Crystal record: HfTi4Nb2N7 (R3m)

HfTi4Nb2N7 was modelled from ZrTi4V2N7 (R3m; itself made from TiN by substitution) by replacing Zr by Hf, then replacing V by Nb.

How was it computed?
Structure relaxed by PBE in a DFT program. Relaxed separately: the machine-learned potential MACE-MPA-0.

Computing times, on virtual CPUs of a shared Intel Xeon (Granite Rapids) server
Method | k-points | One run
PBE | 11×11×11 | 2 min on 4 CPUs
r2SCAN | 11×11×11 | 2.3 min on 2 CPUs
MACE-MPA-0 | n/a | under 1 s on 1 CPU
One run is the wall time to compute the 14-atom cell from scratch, at fixed geometry with those k-points, plus any analysis of its bands, orbitals and charges, which differs between methods.

A machine-learned potential finds that this structure, once disturbed, distorts and gains at least 9 meV per atom. The density of states is a broadened average over interpolated bands, and can be 20% or more from the value at the Fermi level itself.

What does the calculation predict?
Method | Formation energy (eV/atom) | Volume per atom (Å³) | Bulk modulus (GPa) | Density of states within 0.4 eV of E_F (states/eV per atom)
PBE | −1.481 | 10.26 | n/a | 0.41
MACE-MPA-0 | −1.552 | 10.26 | 270 | n/a

It has no band gap in PBE, and the states at the Fermi level are mainly Ti d and Nb d.

What is known of its stability?
At 0 K, MACE-MPA-0 finds it unstable, with imaginary vibration in a supercell of 56 atoms (down to 35i cm⁻¹).

Where are the atoms?
The crystal is trigonal (R3m). Its primitive cell in POSCAR format:
HfTi4Nb2N7
1.0
1.5349 -2.6585 0
1.5349 2.6585 0
-1.5349 0.8862 17.6078
N Ti Nb Hf
7 4 2 1
Direct
0.2879 0.6439 0.9318
0.8624 0.9312 0.7936
0.4276 0.2138 0.6414
0.0032 0.5016 0.5048
0.5699 0.785 0.3549
0.1364 0.0682 0.2047
0.7128 0.3564 0.0692
0.9994 0.9997 0.9992
0.5761 0.2881 0.8642
0.7132 0.8566 0.5698
0.4261 0.713 0.1391
0.2873 0.1437 0.431
0.8524 0.4262 0.2785
0.1452 0.5726 0.7178